Relaxed structures: BiSbTe3

In BiSbTe3, every Te atom was replaced by S or Se. Each began in the structure of BiSbTe3, and the atoms and the lattice relaxed within its symmetry.

BiSbTe3 (Pmc21), relaxed in PBE (VASP):
{"group": "Pmc2_1", "cell": {"a": 4.345, "b": 12.095, "c": 14.051}, "sites": [["Bi", "2a", 0, 0.0866, 0.472], ["Bi", "2b", 0.5, 0.2096, 0.8646], ["Sb", "2a", 0, 0.2947, 0.1315], ["Sb", "2b", 0.5, 0.4142, 0.5313], ["Te", "2a", 0, 0.053, 0.7903], ["Te", "2a", 0, 0.2928, 0.6298], ["Te", "2a", 0, 0.3981, 0.95], ["Te", "2b", 0.5, 0.1083, 0.0537], ["Te", "2b", 0.5, 0.2167, 0.3725], ["Te", "2b", 0.5, 0.4444, 0.2044]]}

BiSbS3 (Pmc21), relaxed in PBE (VASP):
{"group": "Pmc2_1", "cell": {"a": 3.948, "b": 11.172, "c": 12.018}, "sites": [["Bi", "2a", 0, 0.0801, 0.4744], ["Bi", "2b", 0.5, 0.2199, 0.8489], ["S", "2a", 0, 0.061, 0.7923], ["S", "2a", 0, 0.3094, 0.6247], ["S", "2a", 0, 0.3834, 0.957], ["S", "2b", 0.5, 0.1274, 0.0478], ["S", "2b", 0.5, 0.1994, 0.3781], ["S", "2b", 0.5, 0.4386, 0.202], ["Sb", "2a", 0, 0.2852, 0.1433], ["Sb", "2b", 0.5, 0.4247, 0.5315]]}

BiSbSe3 (Pmc21), unstable to distortion according to a learned potential, relaxed in PBE (VASP):
{"group": "Pmc2_1", "cell": {"a": 4.098, "b": 11.53, "c": 12.764}, "sites": [["Bi", "2a", 0, 0.0837, 0.4727], ["Bi", "2b", 0.5, 0.2141, 0.8549], ["Sb", "2a", 0, 0.2889, 0.1386], ["Sb", "2b", 0.5, 0.4203, 0.5324], ["Se", "2a", 0, 0.0559, 0.7895], ["Se", "2a", 0, 0.3018, 0.6282], ["Se", "2a", 0, 0.3889, 0.9533], ["Se", "2b", 0.5, 0.1185, 0.0505], ["Se", "2b", 0.5, 0.2082, 0.3748], ["Se", "2b", 0.5, 0.441, 0.2049]]}
